Relaxed structures: GeS

In a sheet of GeS, a fraction x of the Ge atoms was replaced by Sn. Every composition used one cell of 8 atoms with 4 of these sites, and the atoms and the in-plane lattice relaxed.

A sheet of GeS, relaxed in PBE (Quantum ESPRESSO):
8
Lattice="-3.6716 4.4352 0 -3.6716 -4.4352 0 0 0 15.6827" pbc="T T F"
Ge -2.754 -2.785 6.57
Ge -2.754 1.65 6.57
S -4.59 0.004 6.764
S -0.918 0.004 6.764
S -2.754 -2.213 8.919
S -2.754 2.222 8.919
Ge -4.59 -0.568 9.113
Ge -0.918 -0.568 9.113

A sheet of SnGe3S4, relaxed in PBE (Quantum ESPRESSO):
8
Lattice="-3.7913 4.3745 0 -3.7913 -4.3745 0 0 0 15.598" pbc="T T F"
Sn -2.844 -2.61 6.335
Ge -2.844 1.599 6.581
S -4.672 -0.052 6.736
S -1.015 -0.052 6.736
S -2.844 -2.178 8.909
S -2.844 2.182 8.912
Ge -4.736 -0.556 9.092
Ge -0.951 -0.556 9.092

A sheet of SnGeS2, relaxed in PBE (Quantum ESPRESSO):
8
Lattice="-3.9311 4.2609 0 -3.9545 -4.2803 0 0 0 15.645" pbc="T T F"
Sn -2.96 1.73 6.352
Ge -2.982 -2.703 6.578
S -5.018 -0.056 6.722
S -0.872 -0.085 6.715
S -3.052 -2.186 8.923
S -2.837 2.045 8.93
Ge -4.948 -0.572 9.067
Sn -0.994 -0.4 9.293

A sheet of Sn3GeS4, relaxed in PBE (Quantum ESPRESSO):
8
Lattice="-4.0293 4.2617 0 -4.0293 -4.2617 0 0 0 15.692" pbc="T T F"
Sn -3.029 -2.558 6.433
Sn -3.015 1.703 6.433
S -1.007 -0.166 6.732
S -5.037 -0.09 6.754
S -3.15 -2.189 8.993
S -2.894 2.073 8.993
Ge -5.037 -0.557 9.115
Sn -1.007 -0.38 9.315

A sheet of SnS, relaxed in PBE (Quantum ESPRESSO):
8
Lattice="-4.0904 4.275 0 -4.0904 -4.275 0 0 0 15.7389" pbc="T T F"
Sn -3.068 -2.565 6.443
Sn -3.068 1.71 6.443
S -5.113 -0.116 6.726
S -1.023 -0.116 6.726
S -3.068 -2.253 9.013
S -3.068 2.022 9.013
Sn -5.113 -0.427 9.296
Sn -1.023 -0.427 9.296
